Relaxed structures: Ba3Sb2P

One point defect at a time was put into Ba3Sb2P: P vacancy; Sb vacancy; P interstitial. The perfect cell has 36 atoms. Its lattice was held, and the atoms relaxed.

Ba3Sb2P (started in P-62m), relaxed in PBEsol:
{"group": "P31m", "cell": {"a": 8.892, "c": 6.676}, "sites": [["Ba", "3c", 0, 0.3364, 0.5], ["Ba", "3c", 0, 0.7098, 0.0001], ["P", "1a", 0, 0, 0.3293], ["P", "1a", 0, 0, 0.6708], ["Sb", "2b", "1/3", "2/3", 0.2159], ["Sb", "2b", "1/3", "2/3", 0.784]]}

A neutral P vacancy in Ba3Sb2P (P-62m), 36-atom cell, spin-polarized, relaxed in r2SCAN:
{"group": "R3m", "cell": {"a": 15.62, "c": 20.447}, "sites": [["Ba", "9b", 0.0963, 0.1927, 0.6667], ["Ba", "9b", 0.097, 0.1941, 0.3318], ["Ba", "9b", 0.1034, 0.2069, 0.0084], ["Ba", "9b", 0.2197, 0.4394, 0.8331], ["Ba", "9b", 0.2203, 0.4407, 0.4964], ["Ba", "9b", 0.2217, 0.4434, 0.1675], ["P", "3a", 0, 0, 0.1063], ["P", "3a", 0, 0, 0.2189], ["P", "3a", 0, 0, 0.4416], ["P", "3a", 0, 0, 0.5542], ["P", "3a", 0, 0, 0.7752], ["Sb", "18c", 0.0005, 0.3359, 0.0729], ["Sb", "18c", 0.0024, 0.3355, 0.5941]]}

A neutral P vacancy in Ba3Sb2P (P-62m), 36-atom cell, spin-polarized, relaxed in PBEsol:
{"group": "R3m", "cell": {"a": 15.401, "c": 20.027}, "sites": [["Ba", "9b", 0.0963, 0.1927, 0.6667], ["Ba", "9b", 0.0968, 0.1936, 0.3317], ["Ba", "9b", 0.1034, 0.2067, 0.0079], ["Ba", "9b", 0.2201, 0.4403, 0.8328], ["Ba", "9b", 0.2212, 0.4423, 0.497], ["Ba", "9b", 0.222, 0.444, 0.1677], ["P", "3a", 0, 0, 0.1054], ["P", "3a", 0, 0, 0.2195], ["P", "3a", 0, 0, 0.4412], ["P", "3a", 0, 0, 0.5553], ["P", "3a", 0, 0, 0.7743], ["Sb", "18c", 0.0006, 0.3362, 0.0743], ["Sb", "18c", 0.0022, 0.3355, 0.5928]]}

A neutral Sb vacancy in Ba3Sb2P (P-62m), 36-atom cell, relaxed in r2SCAN:
{"group": "R3", "cell": {"a": 15.62, "c": 20.447}, "sites": [["Ba", "9b", 0.0808, 0.559, 0.0013], ["Ba", "9b", 0.0929, 0.5618, 0.6698], ["Ba", "9b", 0.0953, 0.5646, 0.3338], ["Ba", "9b", 0.2106, 0.1044, 0.4941], ["Ba", "9b", 0.2176, 0.1094, 0.8365], ["Ba", "9b", 0.2213, 0.1109, 0.1699], ["P", "9b", 0.0002, 0.6671, 0.7779], ["P", "9b", 0.0049, 0.6703, 0.2234], ["Sb", "3a", 0, 0, 0.0773], ["Sb", "3a", 0, 0, 0.3633], ["Sb", "3a", 0, 0, 0.5972], ["Sb", "3a", 0, 0, 0.7377], ["Sb", "3a", 0, 0, 0.9368], ["Sb", "9b", 0.0013, 0.3364, 0.4139], ["Sb", "9b", 0.0022, 0.3347, 0.2549]]}

A neutral Sb vacancy in Ba3Sb2P (P-62m), 36-atom cell, relaxed in PBEsol:
{"group": "R3", "cell": {"a": 15.401, "c": 20.027}, "sites": [["Ba", "9b", 0.0778, 0.557, 0.3345], ["Ba", "9b", 0.0926, 0.561, 0.0029], ["Ba", "9b", 0.0946, 0.5643, 0.668], ["Ba", "9b", 0.209, 0.1046, 0.8261], ["Ba", "9b", 0.217, 0.11, 0.506], ["Ba", "9b", 0.2181, 0.1113, 0.1701], ["P", "9b", 0.002, 0.6674, 0.1107], ["P", "9b", 0.0069, 0.6717, 0.5577], ["Sb", "3a", 0, 0, 0.0728], ["Sb", "3a", 0, 0, 0.2674], ["Sb", "3a", 0, 0, 0.4095], ["Sb", "3a", 0, 0, 0.6885], ["Sb", "3a", 0, 0, 0.9303], ["Sb", "9b", 0.0006, 0.3371, 0.7501], ["Sb", "9b", 0.0031, 0.336, 0.586]]}

A neutral P interstitial in Ba3Sb2P (P-62m), 36-atom cell, relaxed in r2SCAN:
37
Lattice="9.0181 0 6.8157 -4.5091 7.8099 6.8157 -4.5091 -7.8099 6.8157" pbc="T T T"
P -0.028 -0.049 2.253
P 0.014 0.024 4.534
P -2.589 -4.484 6.769
Ba -1.132 -1.961 6.85
Ba 2.649 0.016 6.817
Ba -1.311 2.302 6.817
Sb -0.035 -5.187 8.282
Sb -4.475 -2.623 8.282
Sb 4.484 -2.647 8.318
Sb -4.535 2.56 8.318
Sb 4.526 2.578 8.26
Sb -0.03 5.208 8.26
P 0.021 0.036 9.158
Ba -2.997 -5.191 10.131
Ba 5.982 -0.02 10.215
Ba 1.539 2.666 10.242
Ba -3.008 5.171 10.215
Ba 1.513 -2.629 10.269
Ba -3.033 -0.004 10.269
P 0.019 0.032 11.442
Sb -0.006 -5.217 12.147
Sb -4.515 -2.614 12.147
Sb 4.578 -2.651 12.201
Sb -4.585 2.639 12.201
Sb 4.508 2.55 12.204
Sb -0.045 5.179 12.204
Ba 3.24 -5.633 13.616
Ba -1.338 -2.317 13.632
Ba -6.498 -0.011 13.616
Ba 2.601 -0.011 13.669
Ba -1.31 2.247 13.669
Ba 3.159 5.472 13.651
P -0.031 -0.053 15.865
Ba 1.505 -2.697 17.037
Ba -3.088 -0.045 17.037
Ba 1.48 2.563 17.114
P -0.062 -0.108 18.152

A neutral P interstitial in Ba3Sb2P (P-62m), 36-atom cell, relaxed in PBEsol:
37
Lattice="8.8916 0 6.6758 -4.4458 7.7004 6.6758 -4.4458 -7.7004 6.6758" pbc="T T T"
P -0.028 -0.048 2.183
P 0.013 0.023 4.448
P -2.553 -4.422 6.659
Ba -1.11 -1.923 6.704
Ba 2.605 0.012 6.682
Ba -1.292 2.262 6.682
Sb -0.059 -5.098 8.133
Sb -4.385 -2.6 8.133
Sb 4.461 2.541 8.116
Sb -0.03 5.134 8.116
Sb 4.419 -2.613 8.181
Sb -4.472 2.52 8.181
P 0.025 0.044 8.962
Ba -2.965 -5.135 9.938
Ba 5.906 -0.019 10.002
Ba 1.518 2.629 10.035
Ba -2.969 5.105 10.002
Ba 1.483 -2.581 10.066
Ba -2.977 -0.006 10.066
P 0.023 0.039 11.231
Sb -0.013 -5.147 11.866
Sb -4.451 -2.584 11.866
Sb 4.517 -2.614 11.914
Sb 4.448 2.515 11.927
Sb -4.522 2.605 11.914
Sb -0.046 5.11 11.927
Ba 3.194 -5.555 13.331
Ba -6.408 -0.012 13.331
Ba -1.319 -2.285 13.352
Ba 2.573 -0.018 13.387
Ba -1.302 2.22 13.387
Ba 3.116 5.396 13.369
P -0.031 -0.053 15.523
Ba 1.487 -2.654 16.682
Ba -3.042 -0.039 16.682
Ba 1.454 2.518 16.759
P -0.064 -0.11 17.794
